Relaxed structures: La3Rh2ZnGa2

The Ga and Zn atoms of La3Rh2ZnGa2 were arranged in different patterns on the sites that they share. All patterns used one cell of 16 atoms with 6 of these sites, and the atoms and the lattice relaxed.

La3Rh2ZnGa2 (Amm2), relaxed in PBEsol:
{"group": "Amm2", "cell": {"a": 4.052, "b": 12.304, "c": 7.126}, "sites": [["Ga", "4e", 0.5, 0.1206, 0.8795], ["La", "2a", 0, 0, 0.6042], ["La", "4d", 0, 0.2028, 0.2001], ["Rh", "4e", 0.5, 0.1658, 0.4992], ["Zn", "2b", 0.5, 0, 0.2383]]}
